Relaxed structures: Ge2Si3C3Sn2

Films of Ge2Si3C3Sn2 with (11-20) faces were cut to different thicknesses. Each has the bulk's composition, and bare surfaces. Indices refer to the conventional cell of the ordered crystal (R3m). The in-plane lattice was held at the bulk's, and all atoms relaxed.

The (11-20) surface of Ge2Si3C3Sn2 (R3m), 3.6 Å film, relaxed in PBE:
20
Lattice="15.2129 0 0 -0.8648 6.2227 0 0 0 14.8136" pbc="T T F"
Ge -0.242 3.145 5.905
Ge 5.429 3.902 5.991
C 8.407 2.301 6.643
C 11.744 0.917 6.731
Sn 12.597 2.802 7.002
Si 6.668 2.198 7.087
Si 3.385 3.607 7.156
Sn 9.73 0.828 7.274
Si 0.952 1.706 7.4
C 2.742 1.931 7.395
Si 0.52 4.817 7.414
C 2.31 5.042 7.418
Sn 9.297 3.939 7.54
Si 3.817 0.495 7.658
Si 6.236 5.309 7.727
Sn 12.164 5.913 7.811
C 11.312 4.029 8.082
C 7.974 5.412 8.171
Ge 5.861 0.79 8.822
Ge 0.191 0.033 8.909

The (11-20) surface of Ge2Si3C3Sn2 (R3m), 5.4 Å film, relaxed in PBE:
30
Lattice="15.2129 0 0 -0.8648 6.2227 0 0 0 16.6272" pbc="T T F"
Ge 5.512 4.202 5.943
Ge -0.076 2.635 5.959
Sn 9.582 0.355 6.528
Sn 12.331 2.854 6.54
Si 0.573 4.882 6.613
C 8.539 2.234 6.79
Si 6.752 2.324 6.799
C 2.279 5.303 6.909
Si 3.373 3.802 7.052
C 11.529 1.053 7.628
Ge 0.394 0.062 8.314
Si 3.499 0.35 8.314
Ge 5.865 0.633 8.314
C 2.768 2.363 8.314
Si 0.859 2.464 8.314
Sn 9.323 3.568 8.314
C 11.493 3.92 8.314
Si 6.327 4.806 8.314
C 8.092 5.373 8.314
Sn 12.236 5.849 8.314
C 11.529 1.053 8.999
Si 3.373 3.802 9.576
C 2.279 5.303 9.718
C 8.539 2.234 9.837
Si 6.752 2.324 9.828
Si 0.573 4.882 10.014
Sn 9.582 0.355 10.099
Sn 12.331 2.854 10.088
Ge -0.076 2.635 10.668
Ge 5.512 4.202 10.684

The (11-20) surface of Ge2Si3C3Sn2 (R3m), 7.3 Å film, relaxed in PBE:
40
Lattice="15.2129 0 0 -0.8648 6.2227 0 0 0 18.4408" pbc="T T F"
Ge -0.058 2.872 5.683
Ge 5.502 4.252 5.913
C 8.51 2.336 6.513
C 11.741 0.774 6.729
Si 6.716 2.341 6.665
Sn 12.588 2.711 6.692
Sn 9.68 0.576 6.795
Si 0.536 4.843 6.928
Si 3.448 3.775 7.201
C 2.272 5.191 7.278
Si 0.797 2.344 8.033
Sn 9.253 3.446 8.23
Si 6.329 5.012 8.177
Ge 5.896 0.802 8.292
C 2.729 2.357 8.259
C 11.452 3.754 8.252
C 8.181 5.372 8.329
Sn 11.858 5.906 8.294
Ge 0.148 0.053 8.37
Si 3.515 0.399 8.452
Si 3.083 3.51 9.989
C 8.614 2.26 10.112
Sn 12.29 2.795 10.146
Ge -0.285 3.164 10.07
Ge 5.464 3.913 10.149
Sn 9.685 0.335 10.211
C 11.884 0.643 10.189
C 2.297 5.469 10.182
Si 6.762 1.9 10.264
Si 0.365 5.456 10.408
Si 3.88 0.663 11.24
C 2.704 2.08 11.162
Si 0.968 1.731 11.513
Sn 9.248 3.687 11.646
C 11.308 3.886 11.712
Sn 12.155 5.822 11.749
Si 6.284 5.453 11.776
C 8.078 5.447 11.928
Ge 5.934 1.141 12.527
Ge -0.49 5.983 12.758
